Relaxed structures: IrCoCuAl

The outermost plane of Al on both faces of a (110) film of IrCoCuAl was replaced by Ni, Ga or Ru. The film has 16 atoms in its cell. They relaxed, at the in-plane lattice that an earlier step gave it.

A (110) film of IrCoCuAl, about 8 Å thick, spin-polarized, relaxed in PBEsol:
16
Lattice="5.804 0 0 0 4.104 0 0 0 19.1561" pbc="T T F"
Cu 4.334 0 6.236
Al 1.375 0 6.353
Ir 5.727 2.052 6.646
Co 2.991 2.052 6.722
Ir 2.953 0 8.347
Co 5.787 0 8.432
Cu 1.445 2.052 8.647
Al 4.408 2.052 8.768
Al 1.506 0 10.388
Cu 4.347 0 10.509
Co 2.885 2.052 10.724
Ir 0.051 2.052 10.809
Co 0.089 0 12.434
Ir 2.825 0 12.51
Al 4.277 2.052 12.803
Cu 1.432 2.052 12.92

A (110) film of IrCoCuAl, about 8 Å thick, spin-polarized, relaxed in r2SCAN (doubtful):
16
Lattice="5.804 0 0 0 4.104 0 0 0 19.1561" pbc="T T F"
Cu 4.345 0 6.193
Al 1.298 0 6.324
Ir 5.754 2.052 6.561
Co 2.99 2.052 6.661
Ir 2.932 0 8.303
Co 0.021 0 8.509
Cu 1.424 2.052 8.644
Al 4.451 2.052 8.712
Al 1.549 0 10.444
Cu 4.326 0 10.512
Co 2.923 2.052 10.647
Ir 0.03 2.052 10.853
Co 0.088 0 12.495
Ir 2.852 0 12.595
Al 4.2 2.052 12.832
Cu 1.443 2.052 12.963

A (110) film of IrCoCuAl, about 8 Å thick, with Ni for the outermost Al, spin-polarized, relaxed in PBEsol:
16
Lattice="5.804 0 0 0 4.104 0 0 0 19.6836" pbc="T T F"
Cu 4.432 0 6.396
Ni 1.266 0 6.706
Co 3.021 2.052 7.011
Ir 5.69 2.052 6.982
Ir 2.996 0 8.498
Co 5.75 0 8.618
Cu 1.454 2.052 8.949
Al 4.411 2.052 9.126
Al 1.509 0 10.557
Cu 4.356 0 10.734
Co 2.848 2.052 11.066
Ir 0.094 2.052 11.186
Co 0.119 0 12.672
Ir 2.788 0 12.701
Ni 4.168 2.052 12.978
Cu 1.53 2.052 13.288

A (110) film of IrCoCuAl, about 8 Å thick, with Ni for the outermost Al, spin-polarized, relaxed in r2SCAN:
16
Lattice="5.804 0 0 0 4.104 0 0 0 19.6836" pbc="T T F"
Cu 4.42 0 6.386
Ni 1.229 0 6.664
Ir 5.734 2.052 6.909
Co 2.957 2.052 6.964
Ir 2.971 0 8.488
Co 0.007 0 8.648
Cu 1.451 2.052 8.974
Al 4.447 2.052 9.057
Al 1.545 0 10.627
Cu 4.353 0 10.71
Co 2.909 2.052 11.035
Ir 0.069 2.052 11.195
Co 0.055 0 12.719
Ir 2.832 0 12.774
Ni 4.131 2.052 13.019
Cu 1.518 2.052 13.298

A (110) film of IrCoCuAl, about 8 Å thick, with Ga for the outermost Al, spin-polarized, relaxed in PBEsol:
16
Lattice="5.804 0 0 0 4.104 0 0 0 19.6836" pbc="T T F"
Ga 1.394 0 6.549
Cu 4.34 0 6.508
Ir 5.743 2.052 6.92
Co 2.96 2.052 6.986
Ir 2.94 0 8.604
Co 5.798 0 8.666
Cu 1.446 2.052 8.944
Al 4.4 2.052 9.026
Al 1.498 0 10.658
Cu 4.348 0 10.74
Co 2.896 2.052 11.018
Ir 0.038 2.052 11.08
Co 0.058 0 12.697
Ir 2.841 0 12.764
Ga 4.296 2.052 13.134
Cu 1.438 2.052 13.176

A (110) film of IrCoCuAl, about 8 Å thick, with Ga for the outermost Al, spin-polarized, relaxed in r2SCAN:
16
Lattice="5.804 0 0 0 4.104 0 0 0 19.6836" pbc="T T F"
Ga 1.317 0 6.524
Cu 4.353 0 6.475
Ir 5.759 2.052 6.83
Co 2.964 2.052 6.921
Ir 2.925 0 8.566
Co 0.027 0 8.753
Cu 1.425 2.052 8.934
Al 4.445 2.052 8.969
Al 1.543 0 10.715
Cu 4.327 0 10.749
Co 2.929 2.052 10.931
Ir 0.023 2.052 11.117
Co 0.062 0 12.763
Ir 2.857 0 12.853
Cu 1.451 2.052 13.209
Ga 4.219 2.052 13.159

A (110) film of IrCoCuAl, about 8 Å thick, with Ru for the outermost Al, spin-polarized, relaxed in PBEsol:
16
Lattice="5.804 0 0 0 4.104 0 0 0 19.6836" pbc="T T F"
Cu 4.294 0 6.307
Ru 1.331 0 6.728
Co 3.063 2.052 6.949
Ir 5.619 2.052 6.922
Ir 3.06 0 8.591
Co 5.748 0 8.646
Cu 1.474 2.052 8.852
Al 4.431 2.052 9.12
Al 1.529 0 10.564
Cu 4.376 0 10.831
Co 2.846 2.052 11.038
Ir 0.158 2.052 11.092
Co 0.161 0 12.735
Ir 2.717 0 12.762
Ru 4.233 2.052 12.956
Cu 1.392 2.052 13.376
